Relaxed structures: C10H8N2S2

Hydrostatic pressure was applied to C10H8N2S2. The atoms and the lattice relaxed at each pressure.

C10H8N2S2 (P21/c), relaxed in r2SCAN+D4 (our DFT code):
{"group": "P2_1/c", "cell": {"a": 8.121, "b": 6.514, "c": 9.61, "beta": 112.82}, "sites": [["C", "4e", 0.093, 0.1465, 0.1828], ["C", "4e", 0.215, 0.2346, 0.6315], ["C", "4e", 0.3823, 0.5381, 0.0672], ["C", "4e", 0.414, 0.1667, 0.5327], ["C", "4e", 0.4657, 0.7064, 0.0351], ["H", "4e", 0.0413, 0.6386, 0.4057], ["H", "4e", 0.0824, 0.2167, 0.2818], ["H", "4e", 0.144, 0.5093, 0.7109], ["H", "4e", 0.4388, 0.638, 0.5604], ["N", "4e", 0.3164, 0.1855, 0.07], ["S", "4e", 0.2293, 0.5334, 0.1518]]}

C10H8N2S2 (P21/c), at 0.5 GPa, relaxed in HSE06+D3 (VASP):
{"group": "P2_1/c", "cell": {"a": 8.129, "b": 6.438, "c": 9.524, "beta": 112.31}, "sites": [["C", "4e", 0.0901, 0.1447, 0.182], ["C", "4e", 0.2133, 0.2356, 0.631], ["C", "4e", 0.3811, 0.5381, 0.0667], ["C", "4e", 0.4136, 0.1684, 0.5323], ["C", "4e", 0.4647, 0.7084, 0.0349], ["H", "4e", 0.0427, 0.6356, 0.4073], ["H", "4e", 0.0774, 0.2169, 0.2808], ["H", "4e", 0.1413, 0.5124, 0.7118], ["H", "4e", 0.4367, 0.6345, 0.5602], ["N", "4e", 0.315, 0.1825, 0.0696], ["S", "4e", 0.2277, 0.5328, 0.1506]]}

C10H8N2S2 (P21/c), at 0.5 GPa, relaxed in rVV10 (our DFT code):
{"group": "P2_1/c", "cell": {"a": 8.123, "b": 6.407, "c": 9.385, "beta": 113.42}, "sites": [["C", "4e", 0.0842, 0.1425, 0.1819], ["C", "4e", 0.2085, 0.2369, 0.6311], ["C", "4e", 0.381, 0.5403, 0.0678], ["C", "4e", 0.4115, 0.1694, 0.5321], ["C", "4e", 0.4663, 0.7113, 0.0357], ["H", "4e", 0.0511, 0.6331, 0.4114], ["H", "4e", 0.0721, 0.2156, 0.2829], ["H", "4e", 0.1358, 0.5168, 0.7128], ["H", "4e", 0.4389, 0.6296, 0.5613], ["N", "4e", 0.3109, 0.1804, 0.0687], ["S", "4e", 0.2255, 0.5381, 0.1534]]}

C10H8N2S2 (P21/c), at 0.5 GPa, relaxed in r2SCAN+D3(BJ) (our DFT code):
{"group": "P2_1/c", "cell": {"a": 8.111, "b": 6.42, "c": 9.335, "beta": 113.17}, "sites": [["C", "4e", 0.087, 0.1444, 0.1822], ["C", "4e", 0.2106, 0.2358, 0.6311], ["C", "4e", 0.3814, 0.5393, 0.0678], ["C", "4e", 0.4123, 0.1685, 0.5321], ["C", "4e", 0.4662, 0.7095, 0.0361], ["H", "4e", 0.0474, 0.6352, 0.4103], ["H", "4e", 0.0751, 0.217, 0.283], ["H", "4e", 0.1385, 0.5133, 0.7128], ["H", "4e", 0.4394, 0.6328, 0.5622], ["N", "4e", 0.3125, 0.1824, 0.0687], ["S", "4e", 0.2271, 0.5357, 0.1533]]}

C10H8N2S2 (P21/c), at 0.5 GPa, relaxed in r2SCAN+D4 (our DFT code):
{"group": "P2_1/c", "cell": {"a": 8.113, "b": 6.444, "c": 9.376, "beta": 113.14}, "sites": [["C", "4e", 0.0891, 0.1445, 0.1829], ["C", "4e", 0.212, 0.2358, 0.6314], ["C", "4e", 0.3815, 0.5388, 0.0676], ["C", "4e", 0.4131, 0.1682, 0.5326], ["C", "4e", 0.4656, 0.7087, 0.0356], ["H", "4e", 0.0453, 0.6355, 0.409], ["H", "4e", 0.0773, 0.2165, 0.2835], ["H", "4e", 0.1407, 0.5126, 0.713], ["H", "4e", 0.4383, 0.6342, 0.5611], ["N", "4e", 0.3141, 0.183, 0.0694], ["S", "4e", 0.2274, 0.5347, 0.1528]]}

C10H8N2S2 (P21/c), at 1 GPa, relaxed in r2SCAN+D4 (our DFT code):
{"group": "P2_1/c", "cell": {"a": 8.099, "b": 6.387, "c": 9.203, "beta": 113.39}, "sites": [["C", "4e", 0.086, 0.1425, 0.1826], ["C", "4e", 0.2095, 0.2371, 0.6311], ["C", "4e", 0.3808, 0.5394, 0.0679], ["C", "4e", 0.4125, 0.1695, 0.5325], ["C", "4e", 0.4654, 0.7105, 0.0359], ["H", "4e", 0.049, 0.6336, 0.4114], ["H", "4e", 0.0744, 0.215, 0.2851], ["H", "4e", 0.1375, 0.5161, 0.7134], ["H", "4e", 0.4378, 0.6311, 0.5618], ["N", "4e", 0.3124, 0.1807, 0.0689], ["S", "4e", 0.2258, 0.5356, 0.1535]]}

C10H8N2S2 (P21/c), at 1.5 GPa, relaxed in rVV10 (our DFT code):
{"group": "P2_1/c", "cell": {"a": 8.122, "b": 6.323, "c": 9.086, "beta": 113.87}, "sites": [["C", "4e", 0.0801, 0.1403, 0.1817], ["C", "4e", 0.205, 0.2381, 0.6305], ["C", "4e", 0.3796, 0.5413, 0.0677], ["C", "4e", 0.411, 0.1712, 0.5325], ["C", "4e", 0.4655, 0.7142, 0.0354], ["H", "4e", 0.0556, 0.6301, 0.4156], ["H", "4e", 0.0675, 0.215, 0.2853], ["H", "4e", 0.1321, 0.5209, 0.7148], ["H", "4e", 0.4374, 0.6249, 0.5613], ["N", "4e", 0.3088, 0.1774, 0.0683], ["S", "4e", 0.2228, 0.5402, 0.1536]]}

C10H8N2S2 (P21/c), at 1.5 GPa, relaxed in r2SCAN+D3(BJ) (our DFT code):
{"group": "P2_1/c", "cell": {"a": 8.115, "b": 6.328, "c": 8.995, "beta": 113.54}, "sites": [["C", "4e", 0.0824, 0.1408, 0.1819], ["C", "4e", 0.2064, 0.238, 0.6301], ["C", "4e", 0.3798, 0.5401, 0.0679], ["C", "4e", 0.4116, 0.1708, 0.5321], ["C", "4e", 0.4653, 0.7126, 0.0362], ["H", "4e", 0.0525, 0.633, 0.4143], ["H", "4e", 0.0715, 0.2136, 0.2871], ["H", "4e", 0.1332, 0.5196, 0.7129], ["H", "4e", 0.4375, 0.6277, 0.5626], ["N", "4e", 0.3101, 0.1786, 0.0678], ["S", "4e", 0.2234, 0.5371, 0.1533]]}

C10H8N2S2 (P21/c), at 1.5 GPa, relaxed in r2SCAN+D4 (our DFT code):
{"group": "P2_1/c", "cell": {"a": 8.112, "b": 6.342, "c": 9.024, "beta": 113.5}, "sites": [["C", "4e", 0.0832, 0.1409, 0.182], ["C", "4e", 0.2072, 0.238, 0.6303], ["C", "4e", 0.38, 0.5398, 0.0678], ["C", "4e", 0.4119, 0.1705, 0.5322], ["C", "4e", 0.4651, 0.712, 0.036], ["H", "4e", 0.0518, 0.6332, 0.4139], ["H", "4e", 0.0723, 0.2133, 0.2869], ["H", "4e", 0.1339, 0.5193, 0.7126], ["H", "4e", 0.4372, 0.6286, 0.5623], ["N", "4e", 0.3108, 0.179, 0.0681], ["S", "4e", 0.2238, 0.5364, 0.1533]]}
